Crystal record: PbHg2ZnS4 (Pmm2)

This crystal was derived from CdHg2ZnTe4 (Pmm2; itself made from MgCdTe2 by substitution) by replacing Cd by Pb, then replacing Te by S.

Our DFT code relaxed the cell in r2SCAN, with our DFT code's soft PAW datasets, plane waves to 500 eV, Gaussian smearing of 0.02 eV. That geometry also served for the hybrid HSE06 (VASP). A copy was also relaxed with PBEsol (our DFT code).

Computing times, on virtual CPUs of a shared AMD EPYC server
Method | k-points | One run
r2SCAN (our DFT code) | 5×3×4 | 38 s on 1 CPU
r2SCAN (GPAW) | 5×3×4 | not given
PBEsol (our DFT code) | 5×3×4 | 22 s on 1 CPU
SCAN (GPAW) | 5×3×4 | not given
TASK (GPAW) | 5×3×4 | not given
HSE06 (VASP) | 3×2×2 | not given
PBE0 (our DFT code) | 4×2×3 | 90 s on 1 CPU
One run is the wall time to compute the 8-atom cell from scratch, at fixed geometry with those k-points, plus any analysis of its bands, orbitals and charges, which differs between methods. Semilocal runs correct the energies, forces and stresses of PBE0 (our DFT code) for a coarse k-mesh, and a single run's time leaves them out.

Spin-orbit coupling is left out of the properties listed below, though the crystal holds Hg and Pb. The formation energy's elemental references include the S8 molecule.

Property | r2SCAN | HSE06 | PBEsol
Band gap (eV) | 0.83 | 1.34 | 0.57
Formation energy (eV/atom) | −0.454 | n/a | −0.358
Volume per atom (Å³) | 25.95 | n/a | 25.35
Harmonic-mean electron mass (m_e) | 0.257 | n/a | 0.261

In r2SCAN the gap is indirect; the valence edge is mainly S p; the conduction edge is mainly Hg s and S p. PBE0 typically makes a semiconductor's gap 0.5 eV too wide. The hybrid PBE0 in our DFT code disagrees on the band gap, giving 2.05 eV.

At 0 K, r2SCAN finds no imaginary vibration at the zone centre, though PBEsol finds a vibration that is very soft or unstable.

The crystal is orthorhombic (Pmm2). Its primitive cell in extended XYZ format, in Å:
8
Lattice="4.1167 0 0 0 9.0632 0 0 0 5.5638" pbc="T T T"
Zn 0 4.532 0.111
Pb 0 0 0.04
S 2.058 0 3.754
S 0 2.594 1.339
S 2.058 4.532 4.448
S 0 6.47 1.339
Hg 2.058 2.548 2.83
Hg 2.058 6.516 2.83

Zn has 4 S at 2.29 to 2.40 Å; Hg has 4 S at 2.54 to 2.71 Å; Pb has 4 S at 2.77 to 2.90 Å.